Relaxed structures: Fe2VN3

One point defect at a time was put into Fe2VN3: V vacancy; C interstitial. The perfect cell has 24 atoms. Its lattice was held, and the atoms relaxed.

A neutral V vacancy in Fe2VN3 (P3m1), 24-atom cell, relaxed in PBEsol (doubtful):
{"group": "P3m1", "cell": {"a": 5.987, "c": 7.397}, "sites": [["Fe", "1b", "1/3", "2/3", 0.6566], ["Fe", "1c", "2/3", "1/3", 0.3311], ["Fe", "3d", 0.1641, 0.3283, 0.3501], ["Fe", "3d", 0.3421, 0.1711, 0.6525], ["N", "1a", 0, 0, 0.2823], ["N", "1b", "1/3", "2/3", 0.9149], ["N", "1c", "2/3", "1/3", 0.5772], ["N", "3d", 0.0083, 0.5042, 0.2483], ["N", "3d", 0.1649, 0.3298, 0.5946], ["N", "3d", 0.346, 0.173, 0.9024], ["V", "3d", 0.5055, 0.011, 0.996]]}

A neutral C interstitial in Fe2VN3 (P3m1), 24-atom cell, relaxed in PBEsol (doubtful):
25
Lattice="5.9868 0 0 -2.9934 5.1847 0 0 0 7.3968" pbc="T T T"
V 2.684 0.024 0.029
V 4.314 2.834 0.007
V 1.406 2.645 0.146
C -2.245 4.752 1.008
N 3.209 0.002 1.831
N -1.381 2.392 1.81
N 1.512 2.585 2.009
N -2.947 5.157 2.064
Fe -1.197 4.13 2.409
Fe 3.07 1.696 2.47
Fe 0.023 1.743 2.676
Fe 1.495 4.295 2.68
N -1.447 4.303 4.188
N 2.827 1.827 4.273
N -0.064 1.723 4.45
N 1.474 4.379 4.453
Fe 1.474 0.783 4.713
Fe 3.064 3.523 4.708
Fe 4.313 0.969 4.833
Fe -0.059 3.492 4.853
N 1.461 1.125 6.489
N 2.748 3.355 6.483
N -0.017 3.472 6.707
V 5.896 0.051 6.755
N 4.307 0.962 6.764
